Relaxed structures: SnSi7C2

One point defect at a time was put into SnSi7C2: Si vacancy (site 4 of 7); Si vacancy (site 6 of 7); Si vacancy (site 7 of 7). The perfect cell has 30 atoms. Its lattice was held, and the atoms relaxed.

A neutral Si vacancy (site 4 of 7) in SnSi7C2 (Cm), 30-atom cell, relaxed in r2SCAN (doubtful: the result may have an error that comes from the set-up or the analysis):
29
Lattice="5.9947 -5.4371 0.0348 5.9947 5.4371 0.0348 -4.3153 0 7.7927" pbc="T T T"
Si 8.22 -1.854 0.442
Si 2.307 0 0.446
Si 8.22 1.854 0.442
Si 4.466 -3.65 1.064
Si 4.503 0 1.095
Si 4.466 3.65 1.064
C 4.724 -1.814 2.053
C 10.735 0 2.083
C 4.724 1.814 2.053
Sn 6.921 -1.785 2.646
Sn 0.942 0 2.626
Sn 6.921 1.785 2.646
C 7.789 0 3.46
C 1.701 -1.83 3.698
Si 3.652 -1.817 3.679
Si 9.637 0 3.668
C 1.701 1.83 3.698
Si 3.652 1.817 3.679
Si 4.419 -3.636 4.892
Si 4.46 0 4.898
Si 4.419 3.636 4.892
Si 0.729 -1.973 5.33
Si 0.729 1.973 5.33
Si 1.091 -4.068 6.681
Si 1.162 0 6.705
Si 1.091 4.068 6.681
Si 3.377 -3.683 6.949
Si 3.377 3.683 6.949
Si 3.469 0 6.977

A neutral Si vacancy (site 4 of 7) in SnSi7C2 (Cm), 30-atom cell, relaxed in PBEsol (doubtful: the result may have an error that comes from the set-up or the analysis):
29
Lattice="5.977 -5.4125 0.0328 5.977 5.4125 0.0328 -4.305 0 7.7805" pbc="T T T"
Si 8.186 -1.837 0.442
Si 2.293 0 0.446
Si 8.186 1.837 0.442
Si 4.455 -3.628 1.061
Si 4.496 0 1.101
Si 4.455 3.628 1.061
C 4.706 -1.804 2.042
C 4.706 1.804 2.042
C 10.698 0 2.067
Sn 0.928 0 2.627
Sn 6.89 -1.78 2.655
Sn 6.89 1.78 2.655
C 7.751 0 3.49
Si 9.6 0 3.648
C 1.701 -1.815 3.696
Si 3.643 -1.779 3.671
C 1.701 1.815 3.696
Si 3.643 1.779 3.671
Si 4.41 -3.613 4.886
Si 4.61 0 4.902
Si 4.41 3.613 4.886
Si 0.733 -1.965 5.329
Si 0.733 1.965 5.329
Si 1.044 -4.082 6.636
Si 1.044 4.082 6.636
Si 1.156 0 6.703
Si 3.334 -3.663 6.929
Si 3.468 0 6.921
Si 3.334 3.663 6.929

A neutral Si vacancy (site 6 of 7) in SnSi7C2 (Cm), 30-atom cell, relaxed in r2SCAN:
29
Lattice="5.9947 -5.4371 0.0348 5.9947 5.4371 0.0348 -4.3153 0 7.7927" pbc="T T T"
Si 8.249 -1.712 0.433
Si 2.314 0 0.362
Si 8.249 1.712 0.433
Si 4.555 0 0.988
Si 4.422 -3.571 1.132
Si 4.422 3.571 1.132
C 4.722 -1.732 2.048
C 4.722 1.732 2.048
C 10.638 0 2.142
Sn 0.865 0 2.525
Sn 6.917 -1.774 2.636
Sn 6.917 1.774 2.636
C 1.667 -1.79 3.606
Si 3.583 -1.47 3.607
Si 3.583 1.47 3.607
C 1.667 1.79 3.606
Si 9.577 0 3.804
C 7.541 0 3.858
Si 4.378 -3.437 4.88
Si 4.378 3.437 4.88
Si 0.722 -1.801 5.272
Si 0.722 1.801 5.272
Si 6.649 0 5.595
Si 1.403 0 6.6
Si 3.866 0 6.661
Si 1.147 -3.559 6.774
Si 1.147 3.559 6.774
Si 3.442 -3.576 6.987
Si 3.442 3.576 6.987

A neutral Si vacancy (site 6 of 7) in SnSi7C2 (Cm), 30-atom cell, relaxed in PBEsol:
29
Lattice="5.977 -5.4125 0.0328 5.977 5.4125 0.0328 -4.305 0 7.7805" pbc="T T T"
Si 8.216 -1.667 0.41
Si 2.316 0 0.369
Si 8.216 1.667 0.41
Si 4.561 0 0.996
Si 4.4 -3.557 1.154
Si 4.4 3.557 1.154
C 4.708 -1.723 2.048
C 4.708 1.723 2.048
C 10.59 0 2.139
Sn 0.847 0 2.524
Sn 6.897 -1.766 2.629
Sn 6.897 1.766 2.629
C 1.665 -1.779 3.599
Si 3.573 -1.435 3.605
Si 3.573 1.435 3.605
C 1.665 1.779 3.599
Si 9.529 0 3.799
C 7.508 0 3.858
Si 4.362 -3.411 4.862
Si 4.362 3.411 4.862
Si 0.72 -1.789 5.263
Si 0.72 1.789 5.263
Si 6.594 0 5.584
Si 3.914 0 6.545
Si 1.433 0 6.6
Si 1.129 -3.541 6.781
Si 1.129 3.541 6.781
Si 3.432 -3.554 6.972
Si 3.432 3.554 6.972

A neutral Si vacancy (site 7 of 7) in SnSi7C2 (Cm), 30-atom cell, relaxed in r2SCAN:
29
Lattice="5.9947 -5.4371 0.0348 5.9947 5.4371 0.0348 -4.3153 0 7.7927" pbc="T T T"
Si 2.347 0 0.295
Si 8.227 -1.333 0.413
Si 8.227 1.333 0.413
Si 4.578 0 0.981
Si 4.418 -3.652 1.104
Si 4.418 3.652 1.104
C 4.704 -1.778 2.024
C 4.704 1.778 2.024
C 10.727 0 2.149
Sn 0.974 0 2.52
Sn 6.92 -1.772 2.592
Sn 6.92 1.772 2.592
C 1.7 -1.845 3.589
Si 3.635 -1.784 3.649
C 1.7 1.845 3.589
Si 3.635 1.784 3.649
C 7.561 0 3.802
Si 9.58 0 3.795
Si 4.423 -3.597 4.907
Si 4.423 3.597 4.907
Si 4.052 0 5.109
Si 0.781 -1.788 5.261
Si 0.781 1.788 5.261
Si 6.578 0 5.471
Si 1.689 0 6.524
Si 1.151 -3.587 6.743
Si 1.151 3.587 6.743
Si 3.447 -3.412 6.998
Si 3.447 3.412 6.998

A neutral Si vacancy (site 7 of 7) in SnSi7C2 (Cm), 30-atom cell, relaxed in PBEsol:
29
Lattice="5.977 -5.4125 0.0328 5.977 5.4125 0.0328 -4.305 0 7.7805" pbc="T T T"
Si 2.338 0 0.291
Si 8.17 -1.312 0.362
Si 8.17 1.312 0.362
Si 4.573 0 0.985
Si 4.383 -3.634 1.107
Si 4.383 3.634 1.107
C 4.684 -1.773 2.015
C 4.684 1.773 2.015
C 10.672 0 2.132
Sn 0.958 0 2.513
Sn 6.9 -1.775 2.572
Sn 6.9 1.775 2.572
C 1.7 -1.827 3.589
Si 3.629 -1.765 3.639
C 1.7 1.827 3.589
Si 3.629 1.765 3.639
C 7.534 0 3.779
Si 9.532 0 3.765
Si 4.423 -3.589 4.897
Si 4.423 3.589 4.897
Si 4.049 0 5.148
Si 0.796 -1.754 5.265
Si 0.796 1.754 5.265
Si 6.55 0 5.444
Si 1.772 0 6.586
Si 1.136 -3.57 6.74
Si 1.136 3.57 6.74
Si 3.436 -3.401 6.983
Si 3.436 3.401 6.983
